Relaxed structures: PbSnSSe

In PbSnSSe, every Sn atom was replaced by Zn, Ge or Cd. Each began in the structure of PbSnSSe, and the atoms and the lattice relaxed within its symmetry.

PbZnSSe (R3m), unstable to distortion according to a learned potential, relaxed in PBEsol (VASP):
{"group": "R3m", "cell": {"a": 3.888, "c": 20.184}, "sites": [["Pb", "3a", 0, 0, 0.0016], ["S", "3a", 0, 0, 0.2274], ["Se", "3a", 0, 0, 0.7586], ["Zn", "3a", 0, 0, 0.5123]]}

PbGeSSe (R3m), held on the lattice of PbSnSSe, relaxed in PBEsol (VASP):
{"group": "R3m", "cell": {"a": 4.188, "c": 20.518}, "sites": [["Ge", "3a", 0, 0, 0.5032], ["Pb", "3a", 0, 0, 0.0107], ["S", "3a", 0, 0, 0.751], ["Se", "3a", 0, 0, 0.235]]}
